Relaxed structures from a DFT study of Zn on B's site in BAs (F-43m)

They can include metastable forms and reference structures, such as a clean host or a free molecule. Learned potentials proposed many of the starting structures, and made any amorphous part.

A periodic cell (As27B26Zn, charge -1), relaxed in r2SCAN:
54
Lattice="-7.1767 0 7.1767 0 7.1767 7.1767 -7.1767 7.1767 0" pbc="T T T"
As -3.587 3.59 3.583
As -5.984 5.986 3.578
As -8.368 8.37 3.578
B -9.57 4.783 4.789
B -4.787 4.788 4.788
B -7.176 7.178 4.79
B -9.565 9.567 4.788
As -5.981 3.583 5.98
As -8.374 5.98 5.978
As -3.581 5.982 5.979
As -10.771 8.374 5.98
As -5.978 8.376 5.978
As -8.371 10.772 5.979
B -7.175 4.785 7.181
B -9.569 7.179 7.18
B -4.783 7.176 7.18
B -11.935 9.597 7.198
B -7.178 9.57 7.18
B -9.592 11.936 7.197
As -8.368 3.58 8.367
As -10.773 5.987 8.368
As -5.978 5.981 8.373
As -8.374 8.375 8.373
As -3.579 8.369 8.367
As -10.763 10.767 8.361
As -5.985 10.774 8.366
As -13.066 8.466 8.464
As -8.463 13.066 8.464
B -9.565 4.788 9.566
B -11.942 7.192 9.595
B -7.176 7.177 9.574
B -14.339 9.589 9.593
B -9.569 9.57 9.577
B -4.787 9.567 9.567
B -7.188 11.943 9.592
B -11.96 11.961 9.577
B -9.587 14.34 9.595
As -8.372 5.983 10.769
As -10.763 8.362 10.765
As -5.981 8.372 10.769
As -13.168 10.768 10.766
As -8.361 10.765 10.764
As -10.765 13.169 10.764
B -9.59 7.197 11.943
B -7.194 9.592 11.945
B -14.335 11.942 11.946
B -11.939 14.334 11.944
B -11.958 9.572 11.966
As -8.471 8.475 13.056
As -13.059 13.059 13.058
As -10.765 10.766 13.168
Zn -7.177 7.18 14.343
B -9.585 9.587 14.341
B -11.945 11.946 14.341

A periodic cell (As27B26Zn, charge +1), relaxed in r2SCAN:
54
Lattice="-7.1767 0 7.1767 0 7.1767 7.1767 -7.1767 7.1767 0" pbc="T T T"
B -0.013 2.405 2.4
B -2.401 4.778 2.379
B -4.772 7.164 2.403
As -3.597 3.582 3.586
As -5.988 5.975 3.598
As -8.381 8.366 3.598
B -2.404 2.386 4.78
B -4.794 4.774 4.78
B -7.186 7.17 4.778
As -6.003 3.579 5.975
As -8.384 5.972 5.976
As -3.597 5.985 5.974
As -10.777 8.353 5.975
As -5.987 8.367 5.977
As -8.37 10.758 5.973
B -4.792 2.388 7.139
B -2.397 4.78 7.139
B -7.19 4.778 7.167
B -9.578 7.165 7.166
B -4.794 7.172 7.167
B -7.183 9.56 7.166
As -8.382 3.58 8.364
As -10.777 5.973 8.363
As -5.993 5.977 8.362
As -8.379 8.361 8.362
As -3.597 8.367 8.365
As -10.773 10.758 8.381
As -5.99 10.757 8.364
As -13.071 8.462 8.516
As -8.478 13.053 8.521
B -4.799 4.782 9.55
B -9.573 9.556 9.55
B -7.188 7.168 9.555
B -2.42 7.178 9.579
B -4.795 9.561 9.56
B -7.179 11.934 9.578
As -8.379 5.975 10.761
As -10.766 8.363 10.767
As -5.996 8.361 10.761
As -13.17 10.76 10.765
As -8.38 10.753 10.765
As -10.782 13.15 10.766
B -7.173 4.755 11.918
B -9.599 7.178 11.92
B -4.773 7.16 11.918
B -11.967 9.563 11.947
B -7.199 9.582 11.92
B -9.581 11.951 11.948
As -8.491 8.478 13.062
As -13.058 13.031 13.056
As -10.774 10.756 13.167
Zn -7.177 7.167 14.296
B -9.6 9.584 14.332
B -11.948 11.929 14.33

A periodic cell (As27B26Zn, atomic moments summing to 0.7 μB), relaxed in r2SCAN:
54
Lattice="-7.1767 0 7.1767 0 7.1767 7.1767 -7.1767 7.1767 0" pbc="T T T"
B -2.408 0.005 2.414
B -4.782 2.398 2.389
B -7.173 4.769 2.412
As -3.582 3.596 3.585
As -5.977 5.989 3.59
As -8.367 8.377 3.591
B -2.385 2.401 4.788
B -9.566 4.79 4.784
B -4.778 4.793 4.787
B -7.17 7.184 4.787
As -5.983 3.594 5.977
As -8.369 5.987 5.978
As -3.577 5.996 5.979
As -10.764 8.374 5.977
As -5.974 8.381 5.981
As -8.359 10.776 5.98
B -9.584 2.421 7.163
B -4.767 2.414 7.167
B -7.172 4.793 7.177
B -2.398 4.779 7.17
B -9.564 7.183 7.176
B -4.778 7.186 7.178
B -7.17 9.576 7.178
As -8.366 3.592 8.366
As -10.765 5.989 8.367
As -5.977 5.991 8.369
As -8.366 8.377 8.369
As -3.578 8.38 8.368
As -10.759 10.773 8.373
As -5.976 10.776 8.366
As -13.057 8.477 8.497
As -8.46 13.07 8.499
B -7.169 2.42 9.589
B -9.56 4.795 9.566
B -4.783 4.795 9.565
B -11.936 7.186 9.59
B -7.171 7.185 9.569
B -9.561 9.572 9.565
As -8.363 5.991 10.768
As -10.756 8.373 10.768
As -5.978 8.379 10.768
As -13.159 10.775 10.767
As -8.362 10.77 10.767
As -10.763 13.17 10.767
B -9.584 7.199 11.934
B -7.188 9.599 11.934
B -14.332 11.947 11.936
B -11.934 14.345 11.933
B -11.955 9.577 11.959
As -8.472 8.49 13.06
As -13.045 13.055 13.06
As -10.76 10.771 13.167
Zn -7.171 7.185 14.325
B -11.936 11.947 14.338

A periodic cell (As64B63Zn, charge +1), relaxed in r2SCAN:
128
Lattice="-9.5689 0 9.5689 0 9.5689 9.5689 -9.5689 9.5689 0" pbc="T T T"
B -2.404 0.01 2.401
As -3.587 3.584 3.582
As -5.981 5.976 3.584
As -8.372 8.373 3.586
As -10.755 10.762 3.582
B -4.784 0.015 4.781
B -2.39 2.392 4.778
B -9.566 4.787 4.78
B -4.785 4.785 4.782
B -11.956 7.183 4.783
B -7.177 7.179 4.78
B -9.566 9.571 4.781
As -5.984 3.583 5.979
As -8.372 5.98 5.979
As -3.588 5.976 5.977
As -10.762 8.374 5.979
As -5.981 8.37 5.978
As -13.155 10.763 5.98
As -8.373 10.761 5.978
As -10.765 13.149 5.976
B -7.163 0.007 7.159
B -4.788 2.391 7.177
B -11.962 4.796 7.172
B -7.18 4.786 7.177
B -2.392 4.782 7.173
B -14.35 7.181 7.177
B -9.568 7.181 7.174
B -4.782 7.18 7.175
B -11.961 9.57 7.175
B -7.175 9.572 7.173
B -9.568 11.961 7.174
As -8.379 3.583 8.375
As -10.765 5.982 8.37
As -5.983 5.981 8.368
As -13.157 8.373 8.373
As -8.373 8.372 8.369
As -3.587 8.374 8.37
As -15.554 10.761 8.381
As -10.765 10.762 8.369
As -5.98 10.762 8.369
As -13.157 13.149 8.369
As -8.373 13.15 8.37
As -10.764 15.536 8.37
Zn -9.572 0.02 9.563
B -14.354 4.787 9.568
B -9.569 4.792 9.566
B -4.781 4.789 9.561
B -2.42 7.149 9.571
B -11.962 7.18 9.566
B -7.177 7.181 9.566
B -14.354 9.571 9.569
B -9.569 9.571 9.567
B -4.784 9.572 9.564
B -16.714 12.004 9.583
B -11.961 11.96 9.567
B -7.176 11.961 9.565
B -9.568 14.352 9.567
As -10.761 3.585 10.757
As -13.156 5.98 10.762
As -8.374 5.981 10.762
As -15.551 8.372 10.762
As -10.766 8.371 10.762
As -5.982 8.374 10.759
As -13.158 10.762 10.763
As -8.372 10.763 10.761
As -3.586 10.764 10.752
As -10.765 13.15 10.762
As -15.532 13.175 10.759
As -5.98 13.151 10.761
As -13.177 15.524 10.76
As -8.371 15.536 10.762
As -17.833 10.861 10.875
As -10.867 17.8 10.868
B -11.959 4.787 11.956
B -7.176 4.793 11.958
B -14.355 7.18 11.957
B -9.57 7.181 11.958
B -4.785 7.183 11.953
B -16.711 9.587 11.992
B -11.961 9.571 11.959
B -7.178 9.57 11.957
B -19.12 12.005 11.99
B -14.353 11.964 11.959
B -9.569 11.961 11.959
B -4.782 11.962 11.956
B -7.176 14.35 11.959
B -11.96 14.355 11.958
B -9.573 16.716 11.989
As -10.766 5.979 13.152
As -13.157 8.369 13.153
As -8.375 8.373 13.153
As -15.53 10.755 13.173
As -10.767 10.762 13.155
As -5.983 10.764 13.151
As -17.944 13.174 13.172
As -13.16 13.153 13.152
As -8.373 13.151 13.155
As -15.549 15.546 13.151
As -10.764 15.524 13.176
As -13.167 17.932 13.165
B -7.178 7.18 14.346
B -9.571 9.571 14.35
B -11.964 11.967 14.347
B -9.571 4.788 14.353
B -11.96 7.18 14.352
B -14.352 9.574 14.351
B -16.744 11.964 14.351
B -7.18 11.961 14.353
B -14.353 14.36 14.351
As -10.765 8.373 15.548
As -13.176 10.759 15.526
As -8.383 10.762 15.55
As -15.549 13.15 15.544
As -10.766 13.176 15.528
As -17.941 15.522 15.525
As -13.156 15.549 15.545
As -15.539 17.93 15.535
B -11.995 9.589 16.707
B -14.355 11.965 16.741
B -9.588 12.004 16.708
B -16.744 14.352 16.742
B -19.129 16.715 16.71
As -10.877 10.866 17.828
As -17.84 17.801 17.838
As -13.174 13.176 17.937
As -15.527 15.522 17.939
B -11.995 12.005 19.117
B -16.714 16.715 19.128

A periodic cell (As64B63Zn, atomic moments summing to 0.7 μB), relaxed in r2SCAN:
128
Lattice="-9.5689 0 9.5689 0 9.5689 9.5689 -9.5689 9.5689 0" pbc="T T T"
As -3.588 3.587 3.584
As -5.982 5.979 3.584
As -8.377 8.376 3.583
As -10.758 10.761 3.583
B -4.784 0.003 4.781
B -2.39 2.39 4.778
B -4.785 4.785 4.781
B -11.96 7.176 4.785
B -7.179 7.179 4.778
B -9.568 9.569 4.784
As -5.982 3.587 5.979
As -8.374 5.979 5.976
As -3.588 5.979 5.979
As -10.764 8.373 5.98
As -5.98 8.371 5.976
As -13.158 10.764 5.977
As -8.372 10.764 5.979
As -10.766 13.155 5.974
B -4.786 2.39 7.175
B -11.962 4.792 7.174
B -7.18 4.784 7.176
B -2.392 4.781 7.174
B -14.351 7.178 7.179
B -9.567 7.178 7.173
B -4.783 7.179 7.176
B -11.961 9.571 7.173
B -7.175 9.567 7.172
B -9.57 11.961 7.172
B -4.786 11.962 7.174
B -7.177 14.352 7.175
As -8.377 3.584 8.375
As -10.763 5.984 8.372
As -5.979 5.978 8.371
As -13.154 8.375 8.373
As -8.371 8.372 8.371
As -3.586 8.375 8.372
As -15.553 10.763 8.378
As -10.766 10.765 8.371
As -5.982 10.763 8.371
As -13.161 13.156 8.371
As -8.374 13.151 8.371
As -10.766 15.542 8.371
Zn -9.57 0.02 9.571
B -9.568 4.788 9.566
B -11.961 7.177 9.568
B -7.174 7.177 9.566
B -14.353 9.569 9.568
B -9.569 9.569 9.567
B -4.785 9.568 9.565
B -16.712 12 9.585
B -11.963 11.962 9.566
B -7.176 11.96 9.568
B -14.354 14.352 9.571
B -9.569 14.351 9.565
B -11.994 16.712 9.576
As -10.761 3.585 10.758
As -13.159 5.979 10.762
As -8.374 5.983 10.762
As -15.552 8.376 10.76
As -10.765 8.373 10.764
As -5.981 8.374 10.762
As -13.157 10.764 10.763
As -8.373 10.764 10.765
As -3.585 10.763 10.755
As -15.536 13.173 10.763
As -10.765 13.154 10.763
As -5.978 13.156 10.762
As -13.177 15.526 10.758
As -8.375 15.543 10.76
As -17.826 10.873 10.88
As -10.87 17.813 10.865
B -11.959 4.784 11.956
B -7.174 4.794 11.96
B -14.355 7.178 11.956
B -9.569 7.177 11.96
B -4.786 7.176 11.957
B -16.71 9.585 11.995
B -11.963 9.569 11.96
B -7.176 9.569 11.959
B -2.414 9.565 11.98
B -19.12 12.002 11.995
B -14.35 11.963 11.96
B -9.569 11.961 11.959
B -4.783 11.959 11.956
B -11.962 14.351 11.959
B -7.178 14.35 11.957
B -9.58 16.713 11.99
As -10.765 5.978 13.156
As -13.16 8.372 13.156
As -8.375 8.375 13.154
As -15.531 10.762 13.174
As -10.764 10.763 13.154
As -5.98 10.764 13.156
As -17.941 13.175 13.171
As -13.156 13.153 13.157
As -8.374 13.156 13.158
As -10.762 15.527 13.175
As -15.551 15.552 13.158
As -13.17 17.937 13.168
B -9.566 4.782 14.349
B -14.354 9.575 14.349
B -9.573 14.353 14.349
B -11.96 7.178 14.352
B -7.181 7.179 14.351
B -9.571 9.569 14.352
B -16.743 11.964 14.354
B -11.961 11.961 14.35
B -7.179 11.958 14.353
B -14.353 14.356 14.351
As -13.178 10.759 15.528
As -15.549 13.155 15.549
As -10.764 13.177 15.531
As -17.948 15.524 15.527
As -13.158 15.549 15.55
As -15.536 17.939 15.536
As -10.764 8.374 15.55
As -8.381 10.763 15.552
B -11.997 9.586 16.708
B -7.155 9.565 16.722
B -9.589 12 16.71
B -19.128 16.71 16.71
As -10.879 10.869 17.825
As -17.842 17.814 17.836
As -13.174 13.175 17.941
As -15.53 15.526 17.944
B -11.995 12 19.116
B -14.354 14.353 19.132
B -16.714 16.713 19.124

A periodic cell (As64B63Zn, charge -1), relaxed in r2SCAN:
128
Lattice="-9.5689 0 9.5689 0 9.5689 9.5689 -9.5689 9.5689 0" pbc="T T T"
Zn 0 0 -0.001
As -3.587 3.587 3.587
As -5.981 5.981 3.587
As -8.375 8.376 3.58
As -10.761 10.762 3.58
B -4.784 4.784 4.785
B -11.963 7.176 4.786
B -7.18 7.181 4.782
B -9.569 9.569 4.782
B -11.956 11.957 4.782
B -7.176 11.962 4.786
As -5.982 3.587 5.981
As -8.372 5.979 5.978
As -3.587 5.982 5.981
As -10.764 8.374 5.979
As -5.979 8.372 5.978
As -13.159 10.765 5.976
As -8.374 10.764 5.98
As -10.765 13.16 5.977
B -11.962 4.787 7.175
B -7.18 4.783 7.179
B -14.351 7.176 7.174
B -9.569 7.176 7.175
B -4.782 7.181 7.18
B -11.962 9.57 7.175
B -7.176 9.569 7.176
B -14.354 11.957 7.179
B -9.57 11.963 7.176
B -4.787 11.962 7.176
B -11.956 14.356 7.18
B -7.176 14.35 7.175
As -8.375 3.581 8.374
As -10.764 5.981 8.373
As -5.978 5.979 8.371
As -13.157 8.374 8.373
As -8.372 8.372 8.372
As -3.58 8.376 8.374
As -15.556 10.763 8.374
As -10.766 10.765 8.372
As -5.981 10.764 8.374
As -13.159 13.16 8.371
As -8.375 13.158 8.374
As -10.762 15.558 8.374
B -9.568 4.784 9.568
B -11.962 7.176 9.569
B -7.175 7.176 9.568
B -14.355 9.569 9.568
B -9.569 9.569 9.569
B -4.783 9.569 9.568
B -16.712 11.995 9.587
B -11.962 11.963 9.568
B -7.177 11.963 9.569
B -14.353 14.354 9.572
B -9.57 14.357 9.568
B -11.995 16.712 9.588
As -10.761 3.582 10.76
As -13.159 5.978 10.765
As -8.373 5.98 10.764
As -15.557 8.376 10.761
As -10.766 8.372 10.765
As -5.98 8.373 10.764
As -13.157 10.764 10.763
As -8.372 10.765 10.765
As -3.582 10.762 10.76
As -15.53 13.176 10.759
As -10.764 13.158 10.764
As -5.979 13.159 10.764
As -13.176 15.53 10.761
As -8.375 15.557 10.761
As -17.834 10.872 10.87
As -10.872 17.834 10.871
B -11.957 4.782 11.956
B -7.175 4.786 11.961
B -14.355 7.181 11.956
B -9.569 7.176 11.961
B -4.786 7.176 11.962
B -16.712 9.589 11.994
B -11.962 9.569 11.961
B -7.175 9.569 11.962
B -19.118 11.994 11.993
B -14.351 11.963 11.961
B -9.569 11.962 11.961
B -4.782 11.958 11.956
B -11.963 14.351 11.962
B -7.18 14.356 11.956
B -9.589 16.712 11.994
B -11.994 19.119 11.993
As -10.765 5.979 13.158
As -13.159 8.372 13.158
As -8.373 8.373 13.157
As -15.53 10.762 13.175
As -10.764 10.764 13.157
As -5.978 10.766 13.158
As -17.946 13.176 13.175
As -13.157 13.156 13.155
As -8.372 13.16 13.157
As -15.549 15.549 13.155
As -10.763 15.531 13.174
As -13.175 17.947 13.174
B -7.174 7.175 14.35
B -11.957 7.181 14.355
B -14.354 9.573 14.353
B -9.569 9.569 14.354
B -11.962 11.963 14.35
B -7.18 11.958 14.353
B -19.132 14.354 14.352
B -14.353 14.353 14.354
B -9.573 14.355 14.351
B -14.354 19.132 14.352
As -13.176 10.762 15.529
As -15.551 13.155 15.55
As -10.76 13.177 15.529
As -17.944 15.53 15.53
As -13.156 15.55 15.55
As -15.532 17.946 15.531
As -10.762 8.377 15.556
As -8.375 10.763 15.554
B -11.995 9.59 16.711
B -9.589 11.995 16.71
B -19.117 16.713 16.71
B -16.712 19.119 16.711
As -10.87 10.871 17.835
As -17.833 17.834 17.833
As -13.176 13.176 17.945
As -15.531 15.531 17.943
B -11.994 11.995 19.117
B -14.354 14.354 19.132
B -16.712 16.712 19.117

A periodic cell (As27B26Zn, charge +1), relaxed in HSE06:
54
Lattice="-7.1767 0 7.1767 0 7.1767 7.1767 -7.1767 7.1767 0" pbc="T T T"
B -0.017 2.411 2.406
B -2.4 4.778 2.384
B -4.769 7.159 2.406
As -3.599 3.579 3.581
As -5.989 5.972 3.599
As -8.384 8.364 3.599
B -2.403 2.39 4.779
B -4.79 4.773 4.779
B -7.186 7.168 4.779
B -4.791 9.562 4.773
As -6.003 3.583 5.971
As -8.384 5.971 5.976
As -3.598 5.987 5.972
As -10.773 8.353 5.971
As -5.988 8.366 5.975
As -8.367 10.755 5.972
B -4.795 2.385 7.132
B -2.401 4.776 7.131
B -7.19 4.777 7.167
B -9.579 7.165 7.168
B -4.794 7.173 7.168
B -7.181 9.56 7.168
As -8.385 3.582 8.362
As -10.773 5.969 8.362
As -5.994 5.977 8.358
As -8.378 8.36 8.359
As -3.597 8.369 8.361
As -10.776 10.756 8.39
As -5.987 10.757 8.361
As -13.054 8.48 8.544
As -8.497 13.033 8.54
B -4.801 4.786 9.55
B -7.185 7.17 9.555
B -2.425 7.178 9.581
B -9.57 9.554 9.55
B -4.796 9.559 9.557
B -7.179 11.929 9.58
As -8.376 5.978 10.758
As -10.767 8.366 10.767
As -5.994 8.362 10.759
As -13.166 10.761 10.766
As -8.381 10.753 10.767
As -10.781 13.149 10.768
B -7.172 4.754 11.916
B -9.601 7.178 11.916
B -4.771 7.161 11.917
B -7.199 9.583 11.918
B -9.58 11.952 11.949
As -8.501 8.487 13.049
As -13.049 13.024 13.048
As -10.774 10.758 13.164
Zn -7.185 7.17 14.302
B -9.603 9.587 14.329
B -11.945 11.927 14.329

A periodic cell (As27B26Zn, net moment 1 μB), relaxed in HSE06:
54
Lattice="-7.1767 0 7.1767 0 7.1767 7.1767 -7.1767 7.1767 0" pbc="T T T"
B -2.411 0.008 2.418
B -4.781 2.397 2.39
B -7.172 4.768 2.417
As -3.583 3.596 3.584
As -5.975 5.99 3.593
As -8.366 8.38 3.593
B -2.388 2.4 4.787
B -9.564 4.791 4.784
B -4.779 4.79 4.787
B -7.172 7.184 4.788
As -5.984 3.595 5.977
As -8.369 5.987 5.979
As -3.582 5.996 5.976
As -10.761 8.371 5.977
As -5.974 8.381 5.977
As -8.359 10.772 5.976
B -9.585 2.423 7.16
B -4.767 2.413 7.164
B -7.173 4.792 7.178
B -2.399 4.778 7.163
B -9.563 7.182 7.179
B -4.779 7.186 7.178
B -7.169 9.576 7.177
As -8.368 3.593 8.366
As -10.763 5.987 8.365
As -5.977 5.99 8.367
As -8.365 8.379 8.367
As -3.579 8.381 8.365
As -10.76 10.772 8.378
As -5.975 10.776 8.366
As -13.044 8.49 8.518
As -8.475 13.055 8.517
B -7.171 2.425 9.593
B -9.561 4.794 9.567
B -4.783 4.796 9.567
B -11.931 7.184 9.594
B -7.171 7.184 9.567
B -9.559 9.572 9.567
As -8.364 5.991 10.764
As -10.756 8.376 10.767
As -5.979 8.377 10.764
As -13.157 10.775 10.767
As -8.361 10.77 10.767
As -10.764 13.17 10.768
B -9.587 7.198 11.932
B -7.186 9.6 11.933
B -14.333 11.945 11.933
B -11.932 14.348 11.932
B -11.953 9.579 11.962
As -8.48 8.497 13.048
As -13.039 13.048 13.049
As -10.759 10.774 13.166
Zn -7.171 7.184 14.32
B -11.934 11.946 14.338

A periodic cell (As27B26Zn, charge -1), relaxed in HSE06:
54
Lattice="-7.1767 0 7.1767 0 7.1767 7.1767 -7.1767 7.1767 0" pbc="T T T"
As -3.588 3.589 3.583
As -5.983 5.984 3.578
As -8.37 8.37 3.578
B -9.568 4.785 4.791
B -4.786 4.789 4.789
B -7.176 7.178 4.787
B -9.565 9.567 4.789
B -4.784 9.571 4.791
As -5.981 3.584 5.979
As -8.371 5.983 5.979
As -3.581 5.983 5.98
As -10.77 8.373 5.979
As -5.981 8.373 5.98
As -8.371 10.771 5.981
B -7.175 4.785 7.181
B -9.57 7.178 7.182
B -4.782 7.177 7.182
B -11.934 9.598 7.197
B -7.176 9.572 7.182
B -9.595 11.933 7.199
As -8.368 3.582 8.367
As -10.774 5.985 8.368
As -5.98 5.981 8.371
As -8.372 8.374 8.37
As -3.579 8.371 8.368
As -10.765 10.765 8.361
As -5.984 10.775 8.368
As -13.056 8.477 8.472
As -8.472 13.056 8.471
B -9.565 4.789 9.568
B -11.939 7.193 9.597
B -7.176 7.178 9.574
B -14.339 9.591 9.596
B -9.568 9.57 9.576
B -4.787 9.566 9.568
B -7.192 11.941 9.595
B -11.96 11.963 9.576
B -9.59 14.339 9.597
As -8.37 5.984 10.769
As -10.764 8.364 10.764
As -5.982 8.372 10.77
As -13.166 10.767 10.763
As -8.361 10.765 10.765
As -10.765 13.169 10.765
B -9.593 7.198 11.941
B -7.195 9.594 11.944
B -14.334 11.937 11.943
B -11.936 14.334 11.942
As -8.479 8.481 13.048
As -13.05 13.05 13.047
As -10.764 10.766 13.165
Zn -7.176 7.178 14.344
B -9.586 9.59 14.34
B -11.943 11.942 14.339

A periodic cell (As27B26Zn, charge +1), relaxed in DD-RSH-CAM:
54
Lattice="-7.1767 0 7.1767 0 7.1767 7.1767 -7.1767 7.1767 0" pbc="T T T"
B -0.017 2.409 2.404
B -2.4 4.778 2.382
B -4.77 7.159 2.405
As -3.597 3.581 3.581
As -5.99 5.974 3.598
As -8.382 8.364 3.598
B -2.403 2.388 4.78
B -4.792 4.773 4.779
B -7.186 7.169 4.78
B -4.79 9.564 4.772
As -6.004 3.582 5.97
As -8.385 5.971 5.974
As -3.598 5.986 5.97
As -10.774 8.351 5.971
As -5.987 8.367 5.974
As -8.368 10.756 5.97
B -4.797 2.383 7.13
B -2.398 4.779 7.129
B -7.189 4.779 7.168
B -9.578 7.165 7.168
B -4.794 7.172 7.168
B -7.182 9.56 7.167
As -8.383 3.582 8.36
As -10.774 5.97 8.36
As -5.993 5.977 8.359
As -8.378 8.361 8.359
As -3.598 8.368 8.36
As -10.774 10.757 8.387
As -5.988 10.756 8.36
As -13.051 8.482 8.541
As -8.498 13.032 8.54
B -4.801 4.785 9.553
B -7.186 7.169 9.556
B -2.424 7.179 9.58
B -9.571 9.553 9.553
B -4.795 9.56 9.559
B -7.178 11.93 9.58
As -8.377 5.976 10.758
As -10.765 8.361 10.769
As -5.995 8.361 10.757
As -13.172 10.763 10.767
As -8.377 10.752 10.767
As -10.783 13.153 10.768
B -7.172 4.756 11.92
B -9.598 7.178 11.919
B -4.773 7.161 11.919
B -7.199 9.582 11.919
B -9.581 11.951 11.949
As -8.499 8.488 13.05
As -13.05 13.027 13.05
As -10.774 10.757 13.167
Zn -7.185 7.17 14.304
B -9.602 9.586 14.33
B -11.946 11.928 14.33

A periodic cell (As27B26Zn, net moment 1 μB), relaxed in DD-RSH-CAM:
54
Lattice="-7.1767 0 7.1767 0 7.1767 7.1767 -7.1767 7.1767 0" pbc="T T T"
B -2.41 0.008 2.417
B -4.782 2.397 2.39
B -7.172 4.769 2.416
As -3.583 3.596 3.584
As -5.976 5.99 3.592
As -8.366 8.379 3.592
B -2.387 2.4 4.788
B -9.565 4.79 4.784
B -4.779 4.791 4.788
B -7.171 7.184 4.789
As -5.984 3.594 5.976
As -8.369 5.987 5.978
As -3.58 5.997 5.976
As -10.762 8.372 5.976
As -5.973 8.382 5.978
As -8.358 10.774 5.976
B -9.585 2.423 7.161
B -4.768 2.412 7.163
B -7.172 4.793 7.178
B -2.397 4.779 7.163
B -9.564 7.183 7.178
B -4.779 7.185 7.178
B -7.17 9.576 7.178
As -8.367 3.593 8.365
As -10.764 5.988 8.365
As -5.976 5.99 8.367
As -8.366 8.378 8.367
As -3.579 8.381 8.365
As -10.759 10.773 8.374
As -5.976 10.776 8.364
As -13.045 8.489 8.515
As -8.474 13.056 8.515
B -7.171 2.423 9.593
B -9.561 4.794 9.567
B -4.782 4.796 9.568
B -11.933 7.184 9.594
B -7.171 7.184 9.569
B -9.56 9.573 9.568
As -8.364 5.991 10.765
As -10.755 8.372 10.767
As -5.978 8.378 10.765
As -13.161 10.776 10.767
As -8.358 10.769 10.767
As -10.764 13.174 10.768
B -9.585 7.199 11.933
B -7.187 9.599 11.934
B -14.332 11.946 11.934
B -11.934 14.346 11.933
B -11.954 9.578 11.96
As -8.48 8.498 13.05
As -13.039 13.047 13.05
As -10.76 10.773 13.168
Zn -7.171 7.184 14.32
B -11.934 11.946 14.338

A periodic cell (As27B26Zn, charge -1), relaxed in DD-RSH-CAM:
54
Lattice="-7.1767 0 7.1767 0 7.1767 7.1767 -7.1767 7.1767 0" pbc="T T T"
As -3.588 3.589 3.583
As -5.984 5.986 3.578
As -8.368 8.37 3.578
B -9.569 4.784 4.79
B -4.787 4.789 4.789
B -7.176 7.178 4.789
B -9.565 9.567 4.789
B -4.783 9.572 4.79
As -5.981 3.584 5.98
As -8.373 5.981 5.979
As -3.581 5.983 5.979
As -10.771 8.373 5.979
As -5.979 8.374 5.979
As -8.371 10.772 5.98
B -7.174 4.785 7.181
B -9.569 7.179 7.181
B -4.782 7.176 7.181
B -11.935 9.598 7.199
B -7.178 9.57 7.181
B -9.594 11.935 7.199
As -8.368 3.581 8.366
As -10.773 5.986 8.367
As -5.979 5.981 8.372
As -8.373 8.374 8.372
As -3.579 8.37 8.367
As -10.764 10.766 8.356
As -5.984 10.774 8.367
As -13.057 8.476 8.472
As -8.472 13.057 8.472
B -9.565 4.789 9.567
B -11.94 7.192 9.597
B -7.176 7.178 9.575
B -14.339 9.59 9.595
B -9.57 9.571 9.577
B -4.787 9.567 9.567
B -7.19 11.942 9.595
B -11.959 11.961 9.577
B -9.589 14.34 9.597
As -8.371 5.984 10.769
As -10.764 8.36 10.764
As -5.982 8.372 10.769
As -13.171 10.767 10.764
As -8.358 10.765 10.764
As -10.765 13.172 10.764
B -9.592 7.199 11.942
B -7.195 9.594 11.944
B -14.333 11.939 11.944
B -11.937 14.334 11.942
As -8.479 8.483 13.047
As -13.049 13.049 13.047
As -10.764 10.766 13.168
Zn -7.176 7.178 14.342
B -9.586 9.589 14.34
B -11.943 11.943 14.34
